Computed properties of RhPt4Cu7 (P-3m1)

The starting structure is a calculated one from the Alexandria database (agm006053445).

How was it computed?
r2SCAN: meta-GGA DFT (our DFT code), gave the structure
PBEsol: plane-wave DFT (our DFT code), relaxed for itself
MACE-MPA-0: machine-learned potential, relaxed for itself
HSE06: hybrid DFT (our DFT code), relaxed for itself

Computing times, on virtual CPUs of a shared AMD EPYC server
Method | k-points | One run
r2SCAN (our DFT code) | 13×13×1 | 48 s on 1 CPU
r2SCAN (GPAW) | 13×13×1 | not given
PBEsol (our DFT code) | 13×13×1 | 31 s on 1 CPU
OFR2 (VASP) | 13×13×1 | not given
HSE06 (our DFT code) | 12×12×1 | 58 s on 6 CPUs
HSEsol (our DFT code) | 12×12×1 | 39 s on 6 CPUs
MACE-MPA-0 | n/a | under 1 s on 1 CPU
One run is the wall time to compute the 12-atom cell from scratch, at fixed geometry with those k-points, plus any analysis of its bands, orbitals and charges, which differs between methods.

HSE06 tends to make a metal's bands too wide and its moments too large, so a GGA is often nearer to measurement. The density of states is a broadened average over interpolated bands, and can be 20% or more from the value at the Fermi level itself.

Where are the atoms?
The crystal is trigonal (P-3m1). Its primitive cell in fractional coordinates:
a, b, c = 2.69, 2.69, 25.268 Å; α, β, γ = 90°, 90°, 120°
Cu 0 0 0.5
Cu 0 0 0.2529
Cu 0 0 0.7471
Cu 0.3333 0.6667 0.6702
Cu 0.6667 0.3333 0.3298
Cu 0.3333 0.6667 0.9176
Cu 0.6667 0.3333 0.0824
Rh 0 0 0
Pt 0.3333 0.6667 0.1677
Pt 0.6667 0.3333 0.8323
Pt 0.3333 0.6667 0.4151
Pt 0.6667 0.3333 0.5849

What does the calculation predict?
Property | r2SCAN | PBEsol | MACE-MPA-0 | HSE06
Formation energy (eV/atom) | −0.101 | −0.077 | −0.096 | −0.159
Bulk modulus (GPa) | n/a | 218 | 188 | 190
Density of states within 0.4 eV of E_F (states/eV per atom) | 0.53 | 0.56 | n/a | 0.37
Shear modulus (GPa) | n/a | 85 | 70 | 77

What is known of its stability?
At 0 K, PBEsol finds no imaginary vibration at the zone centre.